Relaxed structures: Co2Hf3Ge4

Films of Co2Hf3Ge4 with (010) faces were cut to different thicknesses. Each has the bulk's composition, and bare surfaces. Indices refer to the conventional cell of the ordered crystal (C2/m). The in-plane lattice was held at the bulk's, and all atoms relaxed.

Co2Hf3Ge4 (C2/m), relaxed in r2SCAN:
{"group": "C2/m", "cell": {"a": 10.074, "b": 3.97, "c": 7.604, "beta": 109.51}, "sites": [["Co", "4i", 0.1923, 0.5, 0.3714], ["Ge", "4i", 0.0815, 0, 0.3919], ["Ge", "4i", 0.2033, 0.5, 0.0743], ["Hf", "2a", 0, 0, 0], ["Hf", "4i", 0.1297, 0.5, 0.6894]]}

The (010) surface of Co2Hf3Ge4 (C2/m), 4.0 Å film, relaxed in PBEsol:
18
Lattice="7.5767 -0.0009 0 -3.3437 9.3901 0 0 0 14.9841" pbc="T T F"
Ge -0.384 2.251 6.215
Ge 4.617 7.138 6.215
Ge 3.259 3.8 6.257
Ge 0.974 5.589 6.257
Co 1.966 1.659 6.639
Co 2.267 7.73 6.639
Hf 4.671 1.329 6.835
Hf -0.438 8.06 6.835
Hf -1.672 4.695 7.128
Hf 0 0 7.856
Hf 1.233 3.365 8.149
Hf 2.999 6.024 8.149
Co 3.939 3.035 8.345
Co 0.294 6.354 8.345
Ge 2.646 0.894 8.727
Ge 1.587 8.495 8.727
Ge 6.288 2.443 8.769
Ge -2.055 6.946 8.769

The (010) surface of Co2Hf3Ge4 (C2/m), 4.0 Å film, relaxed in r2SCAN:
18
Lattice="7.6034 -0.0033 0 -3.3584 9.4983 0 0 0 14.9841" pbc="T T F"
Ge -0.393 2.251 6.216
Ge 4.638 7.244 6.216
Ge 3.277 3.819 6.26
Ge 0.968 5.676 6.26
Co 1.973 1.694 6.638
Co 2.272 7.801 6.638
Hf 4.692 1.337 6.855
Hf -0.447 8.158 6.855
Hf -1.679 4.749 7.11
Hf 0 0 7.874
Hf 1.233 3.409 8.129
Hf 3.012 6.086 8.129
Co 3.952 3.052 8.346
Co 0.293 6.443 8.346
Ge 2.647 0.927 8.724
Ge 1.598 8.568 8.724
Ge 6.317 2.495 8.768
Ge -2.072 7 8.768

The (010) surface of Co2Hf3Ge4 (C2/m), 6.0 Å film, spin-polarized, relaxed in PBEsol:
27
Lattice="7.5767 -0.0009 0 -3.3437 9.3901 0 0 0 16.9682" pbc="T T F"
Ge -0.162 2.107 6.268
Ge 3.258 3.858 6.343
Ge 0.975 5.531 6.343
Ge 4.395 7.282 6.268
Hf 4.75 1.292 6.6
Co 2.158 1.763 6.563
Co 2.075 7.626 6.563
Hf -0.518 8.097 6.6
Hf -1.672 4.695 6.876
Hf 0 0 8.484
Ge 2.661 0.768 8.484
Ge 6.218 2.577 8.484
Co 3.875 2.917 8.484
Hf 1.221 3.471 8.484
Hf 3.012 5.918 8.484
Co 0.358 6.472 8.484
Ge -1.985 6.812 8.484
Ge 1.572 8.621 8.484
Hf -1.672 4.695 10.092
Hf 4.75 1.292 10.368
Co 2.158 1.763 10.406
Co 2.075 7.626 10.406
Hf -0.518 8.097 10.368
Ge 3.258 3.858 10.626
Ge 0.975 5.531 10.626
Ge -0.162 2.107 10.701
Ge 4.395 7.282 10.701

The (010) surface of Co2Hf3Ge4 (C2/m), 6.0 Å film, spin-polarized, relaxed in r2SCAN (doubtful):
27
Lattice="7.6034 -0.0033 0 -3.3584 9.4983 0 0 0 16.9682" pbc="T T F"
Ge -0.248 2.2 6.285
Ge 3.246 3.877 6.313
Ge 0.999 5.618 6.313
Ge 4.493 7.295 6.285
Co 2.097 1.721 6.485
Co 2.149 7.774 6.485
Hf 4.723 1.319 6.585
Hf -0.478 8.176 6.585
Hf -1.679 4.749 6.86
Hf 0 0 8.484
Ge 2.666 0.792 8.484
Ge 6.179 2.608 8.484
Co 3.823 2.969 8.484
Hf 1.174 3.536 8.484
Hf 3.071 5.959 8.484
Co 0.422 6.526 8.484
Ge -1.934 6.887 8.484
Ge 1.579 8.703 8.484
Hf -1.679 4.749 10.109
Hf 4.723 1.319 10.383
Hf -0.478 8.176 10.383
Co 2.097 1.721 10.483
Co 2.149 7.774 10.483
Ge -0.248 2.2 10.683
Ge 3.246 3.877 10.656
Ge 0.999 5.618 10.656
Ge 4.493 7.295 10.683

The (010) surface of Co2Hf3Ge4 (C2/m), 7.9 Å film, spin-polarized, relaxed in PBEsol:
36
Lattice="7.5767 -0.0009 0 -3.3437 9.3901 0 0 0 18.9523" pbc="T T F"
Ge -0.224 2.099 6.315
Ge 3.257 3.791 6.287
Ge 0.976 5.598 6.287
Ge 4.457 7.29 6.315
Hf 4.729 1.266 6.616
Co 2.114 1.703 6.59
Co 2.119 7.686 6.59
Hf -0.496 8.123 6.616
Hf -1.672 4.695 6.804
Hf 0 0 8.381
Hf 1.148 3.481 8.359
Hf 3.085 5.908 8.359
Ge 2.686 0.75 8.544
Ge 6.053 2.7 8.529
Co 3.749 2.891 8.453
Co 0.484 6.498 8.453
Ge -1.82 6.689 8.529
Ge 1.547 8.639 8.544
Ge -0.148 1.994 10.423
Ge 3.219 3.944 10.409
Ge 1.014 5.445 10.409
Ge 4.381 7.395 10.423
Co 2.156 1.803 10.5
Co 2.077 7.586 10.5
Hf 4.756 1.213 10.593
Hf -1.672 4.695 10.571
Hf -0.523 8.176 10.593
Hf 0 0 12.149
Hf 1.175 3.428 12.336
Hf 3.058 5.961 12.336
Co 3.791 2.991 12.362
Co 0.442 6.398 12.362
Ge 6.129 2.595 12.637
Ge -1.896 6.794 12.637
Ge 2.647 0.903 12.665
Ge 1.586 8.486 12.665

The (010) surface of Co2Hf3Ge4 (C2/m), 7.9 Å film, spin-polarized, relaxed in r2SCAN (doubtful):
36
Lattice="7.6034 -0.0033 0 -3.3584 9.4983 0 0 0 18.9523" pbc="T T F"
Ge -0.286 2.168 6.327
Ge 3.264 3.829 6.283
Ge 0.981 5.666 6.283
Ge 4.531 7.327 6.327
Co 2.084 1.693 6.507
Co 2.161 7.802 6.507
Hf 4.721 1.305 6.606
Hf -0.476 8.19 6.606
Hf -1.679 4.749 6.813
Hf 0 0 8.345
Hf 1.14 3.531 8.35
Hf 3.105 5.964 8.35
Ge 2.698 0.77 8.509
Co 3.744 2.941 8.464
Co 0.501 6.554 8.464
Ge 1.547 8.725 8.509
Ge 6.057 2.744 8.55
Ge -1.812 6.751 8.55
Ge -0.132 2.002 10.402
Ge 3.226 3.976 10.443
Ge 1.019 5.519 10.443
Ge 4.378 7.493 10.402
Co 2.18 1.805 10.488
Co 2.065 7.69 10.488
Hf 4.784 1.215 10.602
Hf -1.679 4.749 10.607
Hf -0.539 8.28 10.602
Hf 0 0 12.139
Hf 1.203 3.441 12.346
Hf 3.042 6.054 12.346
Co 3.84 3.053 12.445
Co 0.405 6.442 12.445
Ge 6.21 2.578 12.625
Ge -1.965 6.917 12.625
Ge 2.66 0.916 12.669
Ge 1.585 8.579 12.669
